Relaxed structures: TaIr

The amount of Nb in TaIr was varied, by putting it in place of one Ta atom (site 2 of 2) in cells of 48, 24 and 12 atoms. In each cell the atoms and the lattice relaxed.

TaIr (Pmma), relaxed in LDA (VASP):
{"group": "Pmma", "cell": {"a": 13.652, "b": 2.833, "c": 4.793}, "sites": [["Ir", "2f", 0.25, 0.5, 0.538], ["Ir", "4j", 0.0823, 0.5, 0.1746], ["Ta", "2e", 0.25, 0, 0.0451], ["Ta", "4i", 0.0852, 0, 0.6724]]}

TaIr (Pmma), relaxed in r2SCAN+SOC (our DFT code):
{"group": "Pmma", "cell": {"a": 13.783, "b": 2.862, "c": 4.822}, "sites": [["Ir", "2f", 0.25, 0.5, 0.5452], ["Ir", "4j", 0.082, 0.5, 0.1775], ["Ta", "2e", 0.25, 0, 0.0559], ["Ta", "4i", 0.0857, 0, 0.6757]]}

Nb substituting for Ta (site 2 of 2) in TaIr (Pmma), 4.17% Nb, relaxed in r2SCAN (our DFT code) (doubtful: the cells may differ in a second way, such as a distortion that only some of them made, so their differences needn't come from the stated change):
48
Lattice="0.0701 5.7447 4.8145 0.0701 -5.7447 4.8145 13.796 0 0.1997" pbc="T T T"
Ta 3.608 0 0.416
Ta 8.096 0 1.662
Ta 12.716 0 1.697
Ir 10.383 -1.441 2.339
Ir 10.383 1.441 2.339
Ir 3.488 -1.446 2.672
Ir 3.488 1.446 2.672
Ta 5.773 -2.868 3.331
Ta 1.226 -2.687 3.333
Nb 1.158 0 3.319
Ta 1.226 2.687 3.333
Ta 5.773 2.868 3.331
Ta 5.764 0 3.354
Ir 12.82 -4.299 3.992
Ir 12.82 4.299 3.992
Ir 8.104 -4.316 4.062
Ir 8.068 -1.446 4.085
Ir 8.068 1.446 4.085
Ir 8.104 4.316 4.062
Ir 12.618 -1.45 4.199
Ir 12.618 1.45 4.199
Ta 10.26 0 4.601
Ta 10.366 -3.008 4.651
Ta 10.366 3.008 4.651
Ta 3.452 0 5.115
Ta 3.569 -2.734 5.176
Ta 3.569 2.734 5.176
Ir 1.317 -4.294 5.623
Ir 1.317 4.294 5.623
Ir 5.868 -4.297 5.743
Ir 5.868 4.297 5.743
Ir 1.117 -1.45 5.844
Ir 5.831 -1.429 5.769
Ir 5.831 1.429 5.769
Ir 1.117 1.45 5.844
Ta 12.705 -3.044 6.493
Ta 8.168 -2.876 6.498
Ta 8.159 0 6.521
Ta 12.645 0 6.493
Ta 8.168 2.876 6.498
Ta 12.705 3.044 6.493
Ir 10.492 -1.443 7.088
Ir 10.492 1.443 7.088
Ir 3.512 -1.445 7.557
Ir 3.512 1.445 7.557
Ta 1.364 0 8.148
Ta 5.846 0 8.123
Ta 10.552 0 9.527

Nb substituting for Ta (site 2 of 2) in TaIr (Pmma), 4.17% Nb, relaxed in PBEsol (our DFT code):
48
Lattice="-0.003 5.6927 4.8084 -0.003 -5.6927 4.8084 13.7014 0 -0.0086" pbc="T T T"
Ta 3.434 0 0.245
Ta 8.019 0 1.555
Ta 12.558 0 1.573
Ir 10.273 -1.422 2.209
Ir 10.273 1.422 2.209
Ir 3.433 -1.426 2.585
Ir 3.433 1.426 2.585
Ta 1.166 -2.799 3.24
Ta 5.683 -2.844 3.235
Nb 1.159 0 3.244
Ta 5.675 0 3.242
Ta 1.166 2.799 3.24
Ta 5.683 2.844 3.235
Ir 12.585 -4.269 3.946
Ir 12.585 4.269 3.946
Ir 7.975 -4.272 3.952
Ir 7.972 -1.423 3.957
Ir 12.555 -1.425 3.977
Ir 7.972 1.423 3.957
Ir 12.555 1.425 3.977
Ir 7.975 4.272 3.952
Ta 10.272 -2.869 4.568
Ta 10.262 0 4.559
Ta 10.272 2.869 4.568
Ta 3.42 -2.816 5.037
Ta 3.394 0 5.025
Ta 3.42 2.816 5.037
Ir 1.138 -4.268 5.631
Ir 5.723 -4.268 5.644
Ir 1.138 4.268 5.631
Ir 5.723 4.268 5.644
Ir 1.105 -1.428 5.678
Ir 5.719 -1.421 5.651
Ir 1.105 1.428 5.678
Ir 5.719 1.421 5.651
Ta 8.018 -2.85 6.367
Ta 12.528 -2.876 6.374
Ta 8.017 0 6.373
Ta 12.519 0 6.375
Ta 8.018 2.85 6.367
Ta 12.528 2.876 6.374
Ir 10.273 -1.423 7.009
Ir 10.273 1.423 7.009
Ir 3.418 -1.424 7.408
Ir 3.418 1.424 7.408
Ta 1.177 0 8.045
Ta 5.671 0 8.039
Ta 10.291 0 9.385

Nb substituting for Ta (site 2 of 2) in TaIr (Pmma), 4.17% Nb, relaxed in HSE06 (our DFT code) (doubtful: the cells may differ in a second way, such as a distortion that only some of them made, so their differences needn't come from the stated change):
48
Lattice="0.1539 5.7747 4.7737 0.1539 -5.7747 4.7737 13.8099 0 0.4379" pbc="T T T"
Ta 3.701 0 0.514
Ta 8.123 0 1.782
Ta 12.759 0 1.874
Ir 10.434 -1.445 2.472
Ir 10.434 1.445 2.472
Ir 3.532 -1.447 2.738
Ir 3.532 1.447 2.738
Nb 1.21 0 3.336
Ta 5.849 -2.896 3.408
Ta 1.281 -2.617 3.353
Ta 5.835 0 3.431
Ta 1.281 2.617 3.353
Ta 5.849 2.896 3.408
Ir 8.212 -4.347 4.14
Ir 12.945 -4.302 4.105
Ir 8.212 4.347 4.14
Ir 12.945 4.302 4.105
Ir 8.126 -1.461 4.177
Ir 8.126 1.461 4.177
Ir 12.632 -1.47 4.432
Ir 12.632 1.47 4.432
Ta 10.408 -3.078 4.733
Ta 10.264 0 4.696
Ta 10.408 3.078 4.733
Ta 3.538 0 5.178
Ta 3.709 -2.695 5.252
Ta 3.709 2.695 5.252
Ir 1.485 -4.305 5.549
Ir 1.485 4.305 5.549
Ir 5.991 -4.313 5.808
Ir 5.905 -1.427 5.847
Ir 5.905 1.427 5.847
Ir 5.991 4.313 5.808
Ir 1.175 -1.475 5.885
Ir 1.175 1.475 5.885
Ta 12.835 -3.146 6.633
Ta 8.271 -2.878 6.576
Ta 8.254 0 6.596
Ta 12.785 0 6.643
Ta 8.271 2.878 6.576
Ta 12.835 3.146 6.633
Ir 10.685 -1.467 7.104
Ir 10.685 1.467 7.104
Ir 3.584 -1.469 7.658
Ir 3.584 1.469 7.658
Ta 1.484 0 8.114
Ta 6.02 0 8.163
Ta 10.731 0 9.58

Nb substituting for Ta (site 2 of 2) in TaIr (Pmma), 8.33% Nb, relaxed in r2SCAN (our DFT code):
24
Lattice="-0.0216 2.8616 4.8275 -0.0216 -2.8616 4.8275 13.7727 0 -0.0616" pbc="T T T"
Ta 3.427 0 0.249
Ta 8.058 0 1.511
Ta 12.612 0 1.552
Ir 3.447 -1.435 2.606
Ir 3.447 1.435 2.606
Ta 5.683 0 3.244
Nb 1.168 0 3.262
Ir 7.997 -1.431 3.919
Ir 12.613 -1.435 3.939
Ir 7.997 1.431 3.919
Ir 12.613 1.435 3.939
Ta 10.319 0 4.513
Ta 3.381 0 5.069
Ir 1.099 -1.435 5.681
Ir 5.73 -1.43 5.653
Ir 1.099 1.435 5.681
Ir 5.73 1.43 5.653
Ta 8.042 0 6.336
Ta 12.573 0 6.356
Ir 10.296 -1.432 6.977
Ir 10.296 1.432 6.977
Ta 1.144 0 8.078
Ta 5.676 0 8.062
Ta 10.305 0 9.337

Nb substituting for Ta (site 2 of 2) in TaIr (Pmma), 8.33% Nb, relaxed in PBEsol (our DFT code):
24
Lattice="-0.0092 2.8452 4.8117 -0.0092 -2.8452 4.8117 13.6966 0 -0.0262" pbc="T T T"
Ta 3.418 0 0.225
Ta 8.013 0 1.545
Ta 12.545 0 1.573
Ir 3.428 -1.426 2.585
Ir 3.428 1.426 2.585
Nb 1.166 0 3.244
Ta 5.666 0 3.232
Ir 7.965 -1.423 3.942
Ir 7.965 1.423 3.942
Ir 12.556 -1.425 3.959
Ir 12.556 1.425 3.959
Ta 10.265 0 4.558
Ta 3.39 0 5.03
Ir 5.71 -1.422 5.64
Ir 5.71 1.422 5.64
Ir 1.111 -1.425 5.658
Ir 1.111 1.425 5.658
Ta 8.009 0 6.354
Ta 12.519 0 6.37
Ir 10.26 -1.424 7.005
Ir 10.26 1.424 7.005
Ta 5.669 0 8.038
Ta 1.154 0 8.051
Ta 10.263 0 9.37

Nb substituting for Ta (site 2 of 2) in TaIr (Pmma), 8.33% Nb, relaxed in HSE06 (our DFT code):
24
Lattice="-0.0536 2.8562 4.823 -0.0536 -2.8562 4.823 13.7426 0 -0.153" pbc="T T T"
Ta 3.378 0 0.241
Ta 8.042 0 1.423
Ta 12.59 0 1.497
Ir 3.432 -1.432 2.583
Ir 3.432 1.432 2.583
Ta 5.628 0 3.238
Nb 1.152 0 3.251
Ir 7.943 -1.428 3.832
Ir 7.943 1.428 3.832
Ir 12.559 -1.433 3.86
Ir 12.559 1.433 3.86
Ta 10.307 0 4.425
Ta 3.298 0 5.054
Ir 5.691 -1.428 5.631
Ir 5.691 1.428 5.631
Ir 1.055 -1.433 5.669
Ir 1.055 1.433 5.669
Ta 8 0 6.239
Ta 12.512 0 6.286
Ir 10.221 -1.432 6.894
Ir 10.221 1.432 6.894
Ta 1.081 0 8.048
Ta 5.59 0 8.048
Ta 10.245 0 9.23

Nb substituting for Ta (site 2 of 2) in TaIr (Pmma), 16.7% Nb, relaxed in r2SCAN (our DFT code):
12
Lattice="0 2.8613 0 -0.0349 0 4.827 13.7808 0 -0.0993" pbc="T T T"
Ta 3.397 0 0.224
Ir 5.752 1.431 0.801
Ir 1.115 1.431 0.856
Ta 8.062 0 1.477
Ta 12.622 0 1.534
Ir 10.319 1.431 2.118
Ir 3.454 1.431 2.588
Ta 5.682 0 3.219
Nb 1.161 0 3.256
Ir 7.993 1.431 3.884
Ir 12.597 1.431 3.926
Ta 10.322 0 4.484

Nb substituting for Ta (site 2 of 2) in TaIr (Pmma), 16.7% Nb, relaxed in PBEsol (our DFT code):
12
Lattice="0 2.8443 0 -0.0202 0 4.8094 13.7044 0 -0.0576" pbc="T T T"
Ta 3.395 0 0.204
Ir 1.116 1.422 0.846
Ir 5.719 1.422 0.807
Ta 8.018 0 1.518
Ta 12.552 0 1.558
Ir 10.271 1.422 2.167
Ir 3.43 1.422 2.57
Nb 1.16 0 3.238
Ta 5.666 0 3.21
Ir 7.962 1.422 3.915
Ir 12.546 1.422 3.945
Ta 10.27 0 4.534

Nb substituting for Ta (site 2 of 2) in TaIr (Pmma), 16.7% Nb, relaxed in LDA (VASP):
12
Lattice="0 2.8313 0 -0.0159 0 4.7943 13.6489 0 -0.0454" pbc="T T T"
Ta 3.385 0 0.194
Ir 1.115 1.416 0.841
Ir 5.694 1.416 0.806
Ta 7.984 0 1.527
Ta 12.503 0 1.563
Ir 10.232 1.416 2.178
Ir 3.416 1.416 2.558
Nb 1.155 0 3.225
Ta 5.65 0 3.199
Ir 7.936 1.416 3.916
Ir 12.5 1.416 3.943
Ta 10.229 0 4.544

Nb substituting for Ta (site 2 of 2) in TaIr (Pmma), 16.7% Nb, relaxed in r2SCAN+SOC (our DFT code):
12
Lattice="0 2.8622 0 -0.0406 0 4.8267 13.7765 0 -0.1156" pbc="T T T"
Ta 3.39 0 0.221
Ir 5.749 1.431 0.798
Ir 1.114 1.431 0.852
Ta 8.059 0 1.463
Ta 12.618 0 1.522
Ir 10.311 1.431 2.104
Ir 3.453 1.431 2.584
Ta 5.676 0 3.217
Nb 1.156 0 3.252
Ir 7.985 1.431 3.872
Ir 12.587 1.431 3.912
Ta 10.319 0 4.469

Nb substituting for Ta (site 2 of 2) in TaIr (Pmma), 16.7% Nb, relaxed in HSE06 (our DFT code):
12
Lattice="0 2.8495 0 -0.0591 0 4.8218 13.7627 0 -0.1686" pbc="T T T"
Ta 3.358 0 0.213
Ir 5.748 1.425 0.79
Ir 1.104 1.425 0.853
Ta 8.055 0 1.401
Ta 12.611 0 1.493
Ir 10.295 1.425 2.058
Ir 3.44 1.425 2.565
Nb 1.15 0 3.248
Ta 5.64 0 3.215
Ir 7.953 1.425 3.808
Ir 12.562 1.425 3.869
Ta 10.308 0 4.408
